Relaxed structures: Ga2Al2BAs5

In Ga2Al2BAs5, every As atom was replaced by P or Sb. Each began in the structure of Ga2Al2BAs5, and the atoms and the lattice relaxed within its symmetry.

Ga2Al2BAs5 (R3m), relaxed in LDA (VASP):
{"group": "R3m", "cell": {"a": 3.864, "c": 47.642}, "sites": [["Al", "3a", 0, 0, 0.0037], ["Al", "3a", 0, 0, 0.1986], ["As", "3a", 0, 0, 0.0553], ["As", "3a", 0, 0, 0.2497], ["As", "3a", 0, 0, 0.4447], ["As", "3a", 0, 0, 0.652], ["As", "3a", 0, 0, 0.8468], ["B", "3a", 0, 0, 0.4017], ["Ga", "3a", 0, 0, 0.6013], ["Ga", "3a", 0, 0, 0.7961]]}

Ga2Al2BP5 (R3m), relaxed in HSE06 (our DFT code):
{"group": "R3m", "cell": {"a": 3.744, "c": 46.209}, "sites": [["Al", "3a", 0, 0, 0.0041], ["Al", "3a", 0, 0, 0.1985], ["B", "3a", 0, 0, 0.4018], ["Ga", "3a", 0, 0, 0.6014], ["Ga", "3a", 0, 0, 0.7958], ["P", "3a", 0, 0, 0.0555], ["P", "3a", 0, 0, 0.2496], ["P", "3a", 0, 0, 0.4442], ["P", "3a", 0, 0, 0.6524], ["P", "3a", 0, 0, 0.8468]]}

Ga2Al2BSb5 (R3m), relaxed in LDA (VASP):
{"group": "R3m", "cell": {"a": 4.187, "c": 51.697}, "sites": [["Al", "3a", 0, 0, 0.0038], ["Al", "3a", 0, 0, 0.1987], ["B", "3a", 0, 0, 0.4013], ["Ga", "3a", 0, 0, 0.6013], ["Ga", "3a", 0, 0, 0.7962], ["Sb", "3a", 0, 0, 0.0552], ["Sb", "3a", 0, 0, 0.2499], ["Sb", "3a", 0, 0, 0.4451], ["Sb", "3a", 0, 0, 0.6518], ["Sb", "3a", 0, 0, 0.8467]]}

Ga2Al2BSb5 (R3m), relaxed in HSE06 (our DFT code):
{"group": "R3m", "cell": {"a": 4.227, "c": 52.136}, "sites": [["Al", "3a", 0, 0, 0.0036], ["Al", "3a", 0, 0, 0.1987], ["B", "3a", 0, 0, 0.4014], ["Ga", "3a", 0, 0, 0.6012], ["Ga", "3a", 0, 0, 0.7963], ["Sb", "3a", 0, 0, 0.055], ["Sb", "3a", 0, 0, 0.2498], ["Sb", "3a", 0, 0, 0.445], ["Sb", "3a", 0, 0, 0.652], ["Sb", "3a", 0, 0, 0.847]]}

Ga2Al2BP5 (R3m), held on the lattice of Ga2Al2BAs5, relaxed in HSE06 (our DFT code):
{"group": "R3m", "cell": {"a": 3.899, "c": 48.051}, "sites": [["Al", "3a", 0, 0, 0.8017], ["Al", "3a", 0, 0, 0.9962], ["B", "3a", 0, 0, 0.5974], ["Ga", "3a", 0, 0, 0.2044], ["Ga", "3a", 0, 0, 0.3989], ["P", "3a", 0, 0, 0.1531], ["P", "3a", 0, 0, 0.3475], ["P", "3a", 0, 0, 0.5558], ["P", "3a", 0, 0, 0.7504], ["P", "3a", 0, 0, 0.9446]]}
